Relaxed structures: Mg4CdZnO6

One point defect at a time was put into Mg4CdZnO6: Cd-on-Mg antisite (site 2 of 2); Zn-on-Cd antisite. The perfect cell has 48 atoms. Its lattice was held, and the atoms relaxed.

A neutral Cd-on-Mg antisite (site 2 of 2) in Mg4CdZnO6 (P-3m1), 48-atom cell, relaxed in PBEsol (VASP):
{"group": "P3m1", "cell": {"a": 6.077, "c": 15.025}, "sites": [["Cd", "1a", 0, 0, 0.1784], ["Cd", "1b", "1/3", "2/3", 0.9928], ["Cd", "3d", 0.3355, 0.1678, 0.9984], ["Mg", "1a", 0, 0, 0.661], ["Mg", "1c", "2/3", "1/3", 0.3435], ["Mg", "1c", "2/3", "1/3", 0.8202], ["Mg", "3d", 0, 0.5, 0.661], ["Mg", "3d", 0.1662, 0.3324, 0.8205], ["Mg", "3d", 0.1674, 0.3349, 0.3413], ["Mg", "3d", 0.5002, 0.0004, 0.1784], ["O", "1a", 0, 0, 0.4179], ["O", "1a", 0, 0, 0.898], ["O", "1b", "1/3", "2/3", 0.259], ["O", "1b", "1/3", "2/3", 0.7407], ["O", "1c", "2/3", "1/3", 0.1023], ["O", "1c", "2/3", "1/3", 0.5833], ["O", "3d", 0.0019, 0.501, 0.42], ["O", "3d", 0.1664, 0.3328, 0.5834], ["O", "3d", 0.1757, 0.3513, 0.0954], ["O", "3d", 0.3328, 0.1664, 0.7405], ["O", "3d", 0.3491, 0.1746, 0.2642], ["O", "3d", 0.5014, 0.0028, 0.8958], ["Zn", "1b", "1/3", "2/3", 0.5017], ["Zn", "3d", 0.3327, 0.1664, 0.5014]]}

A neutral Zn-on-Cd antisite in Mg4CdZnO6 (P-3m1), 48-atom cell, relaxed in PBEsol (VASP):
{"group": "P-3m1", "cell": {"a": 6.077, "c": 15.025}, "sites": [["Cd", "3e", 0, 0.5, 0], ["Mg", "2d", "1/3", "2/3", 0.3372], ["Mg", "2d", "1/3", "2/3", 0.8247], ["Mg", "6i", 0.166, 0.3319, 0.1755], ["Mg", "6i", 0.1667, 0.3335, 0.6623], ["O", "2c", 0, 0, 0.2573], ["O", "2d", "1/3", "2/3", 0.1018], ["O", "2d", "1/3", "2/3", 0.5832], ["O", "6i", 0.0019, 0.501, 0.7437], ["O", "6i", 0.1607, 0.3213, 0.9039], ["O", "6i", 0.1668, 0.3336, 0.4165], ["Zn", "1a", 0, 0, 0], ["Zn", "1b", 0, 0, 0.5], ["Zn", "3f", 0, 0.5, 0.5]]}
